Relaxed structures: PbHg4Se5

Films of PbHg4Se5 with (100) faces were cut to different thicknesses. Each has the bulk's composition, and bare surfaces. Indices refer to the conventional cell of the ordered crystal (Imm2). The in-plane lattice was held at the bulk's, and all atoms relaxed.

The (100) surface of PbHg4Se5 (Imm2), 4.4 Å film, relaxed in HSE06:
20
Lattice="6.2432 0 0 0 22.7949 0 0 0 15.1904" pbc="T T F"
Pb 2.943 11.397 6.031
Se 4.465 8.968 6.302
Se 4.465 13.827 6.302
Se 4.469 4.475 6.404
Se 4.469 18.32 6.404
Se 4.67 0 6.747
Hg 3.385 6.715 7.201
Hg 3.385 16.08 7.201
Hg 3.385 2.225 7.343
Hg 3.385 20.569 7.343
Hg 0.263 9.172 7.847
Hg 0.263 13.623 7.847
Hg 0.264 4.683 7.989
Hg 0.264 18.112 7.989
Se 1.549 11.397 8.443
Se 1.347 6.923 8.786
Se 1.347 15.872 8.786
Se 1.343 2.43 8.888
Se 1.343 20.365 8.888
Pb 6.064 0 9.16

The (100) surface of PbHg4Se5 (Imm2), 4.4 Å film, relaxed in PBEsol:
20
Lattice="6.1743 0 0 0 22.6199 0 0 0 15.1904" pbc="T T F"
Pb 2.892 11.31 6.086
Se 4.415 8.893 6.298
Se 4.415 13.727 6.298
Se 4.424 4.437 6.379
Se 4.424 18.183 6.379
Se 4.616 0 6.681
Hg 3.352 6.652 7.214
Hg 3.352 15.968 7.214
Hg 3.349 2.205 7.334
Hg 3.349 20.415 7.334
Hg 0.262 9.105 7.856
Hg 0.262 13.515 7.856
Hg 0.265 4.658 7.977
Hg 0.265 17.962 7.977
Se 1.529 11.31 8.51
Se 1.337 6.873 8.811
Se 1.337 15.747 8.811
Se 1.328 2.417 8.892
Se 1.328 20.203 8.892
Pb 5.979 0 9.104

The (100) surface of PbHg4Se5 (Imm2), 4.4 Å film, relaxed in r2SCAN:
20
Lattice="6.1986 0 0 0 22.9272 0 0 0 15.1904" pbc="T T F"
Pb 2.898 11.464 6.06
Se 4.423 9.023 6.31
Se 4.423 13.904 6.31
Se 4.439 4.496 6.376
Se 4.439 18.431 6.376
Se 4.648 0 6.689
Hg 3.372 6.733 7.209
Hg 3.372 16.194 7.209
Hg 3.364 2.226 7.325
Hg 3.364 20.701 7.325
Hg 0.265 9.238 7.866
Hg 0.265 13.689 7.866
Hg 0.272 4.73 7.981
Hg 0.272 18.197 7.981
Se 1.548 11.464 8.501
Se 1.34 6.967 8.815
Se 1.34 15.96 8.815
Se 1.324 2.44 8.88
Se 1.324 20.487 8.88
Pb 5.998 0 9.13

The (100) surface of PbHg4Se5 (Imm2), 6.6 Å film, relaxed in HSE06:
30
Lattice="6.2432 0 0 0 22.7949 0 0 0 17.3807" pbc="T T F"
Pb 2.775 11.397 6.185
Se 4.509 0 6.385
Se 4.737 4.629 6.404
Se 4.558 9.161 6.398
Se 4.558 13.633 6.398
Se 4.737 18.166 6.404
Hg 3.519 2.37 6.965
Hg 3.433 6.802 6.983
Hg 3.433 15.993 6.983
Hg 3.519 20.425 6.965
Pb 0.073 0 8.69
Se 1.504 2.619 8.69
Hg 6.19 4.85 8.69
Se 1.421 7.082 8.69
Hg 5.777 9.419 8.69
Se 1.404 11.397 8.69
Hg 5.777 13.376 8.69
Se 1.421 15.713 8.69
Hg 6.19 17.945 8.69
Se 1.504 20.176 8.69
Hg 3.519 2.37 10.416
Hg 3.433 6.802 10.398
Hg 3.433 15.993 10.398
Hg 3.519 20.425 10.416
Se 4.509 0 10.996
Se 4.737 4.629 10.976
Se 4.558 9.161 10.983
Se 4.558 13.633 10.983
Se 4.737 18.166 10.976
Pb 2.775 11.397 11.196

The (100) surface of PbHg4Se5 (Imm2), 6.6 Å film, relaxed in PBEsol:
30
Lattice="6.1743 0 0 0 22.6199 0 0 0 17.3807" pbc="T T F"
Pb 2.744 11.31 6.204
Se 4.48 0 6.423
Se 4.68 4.594 6.412
Se 4.533 9.094 6.393
Se 4.533 13.526 6.393
Se 4.68 18.025 6.412
Hg 3.485 2.345 7.033
Hg 3.403 6.764 7.018
Hg 3.403 15.856 7.018
Hg 3.485 20.275 7.033
Pb 0.113 0 8.69
Se 1.435 2.642 8.69
Hg 6.083 4.87 8.69
Se 1.381 7.082 8.69
Hg 5.719 9.337 8.69
Se 1.393 11.31 8.69
Hg 5.719 13.283 8.69
Se 1.381 15.538 8.69
Hg 6.083 17.75 8.69
Se 1.435 19.978 8.69
Hg 3.485 2.345 10.348
Hg 3.485 20.275 10.348
Hg 3.403 6.764 10.362
Hg 3.403 15.856 10.362
Se 4.48 0 10.957
Se 4.68 4.594 10.969
Se 4.533 9.094 10.988
Se 4.533 13.526 10.988
Se 4.68 18.025 10.969
Pb 2.744 11.31 11.177

The (100) surface of PbHg4Se5 (Imm2), 6.6 Å film, relaxed in r2SCAN:
30
Lattice="6.1986 0 0 0 22.9272 0 0 0 17.3807" pbc="T T F"
Pb 2.678 11.464 6.167
Se 4.527 0 6.435
Se 4.733 4.668 6.398
Se 4.497 9.235 6.362
Se 4.497 13.692 6.362
Se 4.733 18.259 6.398
Hg 3.549 2.39 7.015
Hg 3.416 6.822 7.003
Hg 3.416 16.105 7.003
Hg 3.549 20.537 7.015
Pb 0.175 0 8.69
Se 1.48 2.691 8.69
Hg 6.185 4.969 8.69
Se 1.407 7.217 8.69
Hg 5.579 9.55 8.69
Se 1.359 11.464 8.69
Hg 5.579 13.377 8.69
Se 1.407 15.71 8.69
Hg 6.185 17.958 8.69
Se 1.48 20.236 8.69
Hg 3.549 2.39 10.366
Hg 3.416 6.822 10.378
Hg 3.416 16.105 10.378
Hg 3.549 20.537 10.366
Se 4.527 0 10.946
Se 4.733 4.668 10.983
Se 4.497 9.235 11.019
Se 4.497 13.692 11.019
Se 4.733 18.259 10.983
Pb 2.678 11.464 11.213

The (100) surface of PbHg4Se5 (Imm2), 8.8 Å film, relaxed in HSE06:
40
Lattice="6.2432 0 0 0 22.7949 0 0 0 19.5711" pbc="T T F"
Pb 2.695 11.397 6.243
Se 4.613 4.614 6.312
Se 4.613 18.18 6.312
Se 4.457 9.131 6.422
Se 4.457 13.664 6.422
Se 4.707 0 6.541
Hg 3.405 6.801 7.113
Hg 3.405 15.994 7.113
Hg 3.59 2.302 7.152
Hg 3.59 20.493 7.152
Hg 0.131 4.902 8.19
Hg 0.131 17.893 8.19
Hg 6.035 9.063 8.498
Hg 6.035 13.732 8.498
Se 1.523 2.643 8.698
Se 1.228 11.397 8.666
Se 1.523 20.152 8.698
Pb 0.175 0 8.835
Se 1.498 6.987 8.886
Se 1.498 15.808 8.886
Se 4.62 4.411 10.686
Pb 3.296 11.397 10.736
Se 4.62 18.384 10.686
Se 4.349 0 10.905
Se 4.644 8.755 10.873
Se 4.644 14.04 10.873
Hg 2.914 2.335 11.073
Hg 2.914 20.46 11.073
Hg 3.252 6.496 11.382
Hg 3.252 16.299 11.382
Hg 0.469 9.095 12.419
Hg 0.469 13.7 12.419
Hg 0.284 4.597 12.458
Hg 0.284 18.198 12.458
Se 1.586 11.397 13.03
Se 1.335 2.266 13.149
Se 1.335 20.529 13.149
Pb 5.816 0 13.328
Se 1.492 6.783 13.259
Se 1.492 16.012 13.259

The (100) surface of PbHg4Se5 (Imm2), 8.8 Å film, relaxed in PBEsol:
40
Lattice="6.1743 0 0 0 22.6199 0 0 0 19.5711" pbc="T T F"
Se 4.579 4.599 6.346
Pb 2.61 11.31 6.306
Se 4.579 18.021 6.346
Se 4.395 9.08 6.469
Se 4.395 13.54 6.469
Se 4.785 0 6.657
Hg 3.634 2.276 7.229
Hg 3.369 6.745 7.182
Hg 3.369 15.875 7.182
Hg 3.634 20.344 7.229
Hg 0.088 4.96 8.275
Hg 0.088 17.66 8.275
Se 1.472 2.661 8.633
Hg 5.874 9.033 8.603
Hg 5.874 13.587 8.603
Se 1.472 19.959 8.633
Se 1.178 11.31 8.736
Pb 0.277 0 8.957
Se 1.492 6.998 8.966
Se 1.492 15.622 8.966
Se 4.579 4.312 10.605
Pb 3.364 11.31 10.615
Se 4.579 18.308 10.605
Se 4.266 0 10.835
Se 4.559 8.649 10.938
Se 4.559 13.971 10.938
Hg 2.786 2.277 10.968
Hg 2.786 20.343 10.968
Hg 3.175 6.35 11.296
Hg 3.175 16.269 11.296
Hg 0.547 9.034 12.342
Hg 0.547 13.586 12.342
Hg 0.282 4.565 12.389
Hg 0.282 18.055 12.389
Se 1.698 11.31 12.914
Se 1.308 2.23 13.102
Se 1.308 20.39 13.102
Se 1.492 6.711 13.225
Se 1.492 15.909 13.225
Pb 5.698 0 13.265

The (100) surface of PbHg4Se5 (Imm2), 8.8 Å film, relaxed in r2SCAN:
40
Lattice="6.1986 0 0 0 22.9272 0 0 0 19.5711" pbc="T T F"
Se 4.544 4.632 6.304
Pb 2.58 11.464 6.292
Se 4.544 18.295 6.304
Se 4.39 9.222 6.465
Se 4.39 13.705 6.465
Se 4.85 0 6.677
Hg 3.397 6.842 7.141
Hg 3.397 16.085 7.141
Hg 3.625 2.249 7.259
Hg 3.625 20.678 7.259
Hg 0.141 5.083 8.083
Hg 0.141 17.844 8.083
Se 1.456 2.719 8.624
Hg 5.927 9.092 8.576
Hg 5.927 13.835 8.576
Se 1.456 20.208 8.624
Se 1.164 11.464 8.738
Pb 0.317 0 9.003
Se 1.507 7.066 8.954
Se 1.507 15.861 8.954
Se 4.606 4.398 10.617
Pb 3.416 11.464 10.568
Se 4.606 18.529 10.617
Se 4.264 0 10.833
Se 4.555 8.744 10.947
Se 4.555 14.183 10.947
Hg 2.828 2.372 10.995
Hg 2.828 20.555 10.995
Hg 3.241 6.381 11.488
Hg 3.241 16.546 11.488
Hg 0.526 9.214 12.313
Hg 0.526 13.713 12.313
Hg 0.298 4.622 12.43
Hg 0.298 18.306 12.43
Se 1.751 11.464 12.895
Se 1.291 2.241 13.106
Se 1.291 20.686 13.106
Pb 5.68 0 13.279
Se 1.444 6.832 13.267
Se 1.444 16.096 13.267
